Relaxed structures: ZrTa2NbN4

Hydrostatic pressure was applied to ZrTa2NbN4. The atoms and the lattice relaxed at each pressure.

ZrTa2NbN4 (Cmmm), unstable to distortion according to a learned potential, relaxed in r2SCAN (GPAW):
{"group": "Cmmm", "cell": {"a": 6.261, "b": 8.874, "c": 3.155}, "sites": [["N", "4g", 0.2481, 0.5, 0], ["N", "4j", 0, 0.2514, 0.5], ["Nb", "2c", 0, 0.5, 0.5], ["Ta", "4e", 0.25, 0.25, 0], ["Zr", "2d", 0, 0, 0.5]]}

ZrTa2NbN4 (Cmmm), at 1.5 GPa, relaxed in r2SCAN (VASP):
{"group": "Cmmm", "cell": {"a": 6.259, "b": 8.871, "c": 3.153}, "sites": [["N", "4g", 0.2478, 0.5, 0], ["N", "4j", 0, 0.2515, 0.5], ["Nb", "2c", 0, 0.5, 0.5], ["Ta", "4e", 0.25, 0.25, 0], ["Zr", "2d", 0, 0, 0.5]]}

ZrTa2NbN4 (Cmmm), at 1.5 GPa, relaxed in PBE (Quantum ESPRESSO):
{"group": "Cmmm", "cell": {"a": 6.273, "b": 8.887, "c": 3.158}, "sites": [["N", "4g", 0.2473, 0.5, 0], ["N", "4j", 0, 0.2517, 0.5], ["Nb", "2c", 0, 0.5, 0.5], ["Ta", "4e", 0.25, 0.25, 0], ["Zr", "2d", 0, 0, 0.5]]}

ZrTa2NbN4 (Cmmm), at 3 GPa, relaxed in r2SCAN (VASP):
{"group": "Cmmm", "cell": {"a": 6.249, "b": 8.857, "c": 3.148}, "sites": [["N", "4g", 0.2478, 0.5, 0], ["N", "4j", 0, 0.2515, 0.5], ["Nb", "2c", 0, 0.5, 0.5], ["Ta", "4e", 0.25, 0.25, 0], ["Zr", "2d", 0, 0, 0.5]]}

ZrTa2NbN4 (Cmmm), at 4.5 GPa, relaxed in r2SCAN (VASP):
{"group": "Cmmm", "cell": {"a": 6.24, "b": 8.844, "c": 3.144}, "sites": [["N", "4g", 0.2477, 0.5, 0], ["N", "4j", 0, 0.2516, 0.5], ["Nb", "2c", 0, 0.5, 0.5], ["Ta", "4e", 0.25, 0.25, 0], ["Zr", "2d", 0, 0, 0.5]]}

ZrTa2NbN4 (Cmmm), at 4.5 GPa, relaxed in PBE (Quantum ESPRESSO):
{"group": "Cmmm", "cell": {"a": 6.253, "b": 8.859, "c": 3.149}, "sites": [["N", "4g", 0.2472, 0.5, 0], ["N", "4j", 0, 0.2517, 0.5], ["Nb", "2c", 0, 0.5, 0.5], ["Ta", "4e", 0.25, 0.25, 0], ["Zr", "2d", 0, 0, 0.5]]}
